Relaxed structures: Ca2IrO4

One point defect at a time was put into Ca2IrO4: O vacancy (4-fold site); Ca interstitial. The perfect cell has 28 atoms. Its lattice was held, and the atoms relaxed.

A neutral O vacancy (4-fold site) in Ca2IrO4 (Cmmm), 28-atom cell, relaxed in r2SCAN:
{"group": "Imm2", "cell": {"a": 9.108, "b": 12.972, "c": 6.763}, "sites": [["Ca", "4c", 0.2446, 0.5, 0.2484], ["Ca", "4c", 0.2476, 0.5, 0.751], ["Ca", "8e", 0.2495, 0.2503, 0.7499], ["Ir", "4d", 0, 0.1168, 0.4984], ["Ir", "4d", 0, 0.3739, 0.4981], ["O", "2a", 0, 0, 0.6786], ["O", "2b", 0, 0.5, 0.3153], ["O", "2b", 0, 0.5, 0.6799], ["O", "4d", 0, 0.246, 0.3221], ["O", "4d", 0, 0.2566, 0.6879], ["O", "8e", 0.2244, 0.1224, 0.5], ["O", "8e", 0.2251, 0.3752, 0.499]]}

A neutral O vacancy (4-fold site) in Ca2IrO4 (Cmmm), 28-atom cell, relaxed in PBEsol:
{"group": "Imm2", "cell": {"a": 9.055, "b": 12.937, "c": 6.724}, "sites": [["Ca", "4c", 0.2446, 0.5, 0.2483], ["Ca", "4c", 0.2486, 0.5, 0.7504], ["Ca", "8e", 0.2497, 0.2503, 0.7497], ["Ir", "4d", 0, 0.1169, 0.4993], ["Ir", "4d", 0, 0.3739, 0.4982], ["O", "2a", 0, 0, 0.6804], ["O", "2b", 0, 0.5, 0.3154], ["O", "2b", 0, 0.5, 0.6795], ["O", "4d", 0, 0.2462, 0.3226], ["O", "4d", 0, 0.2563, 0.6874], ["O", "8e", 0.2249, 0.1223, 0.5], ["O", "8e", 0.2257, 0.3751, 0.4989]]}

A neutral Ca interstitial in Ca2IrO4 (Cmmm), 28-atom cell, relaxed in r2SCAN:
{"group": "Immm", "cell": {"a": 6.763, "b": 9.108, "c": 12.972}, "sites": [["Ca", "2a", 0, 0, 0], ["Ca", "16o", 0.2408, 0.2404, 0.3722], ["Ir", "2b", 0, 0.5, 0.5], ["Ir", "2d", 0, 0.5, 0], ["Ir", "4j", 0, 0.5, 0.2516], ["O", "4g", 0, 0.2595, 0], ["O", "4h", 0, 0.272, 0.5], ["O", "8l", 0, 0.2721, 0.2485], ["O", "8m", 0.1844, 0.5, 0.1275], ["O", "8m", 0.201, 0.5, 0.3803]]}

A neutral Ca interstitial in Ca2IrO4 (Cmmm), 28-atom cell, relaxed in PBEsol:
{"group": "Immm", "cell": {"a": 6.724, "b": 9.055, "c": 12.937}, "sites": [["Ca", "2a", 0, 0, 0], ["Ca", "16o", 0.2408, 0.2405, 0.3721], ["Ir", "2b", 0, 0.5, 0.5], ["Ir", "2d", 0, 0.5, 0], ["Ir", "4j", 0, 0.5, 0.2517], ["O", "4g", 0, 0.2596, 0], ["O", "4h", 0, 0.2713, 0.5], ["O", "8l", 0, 0.2714, 0.2484], ["O", "8m", 0.1838, 0.5, 0.1274], ["O", "8m", 0.1995, 0.5, 0.3798]]}
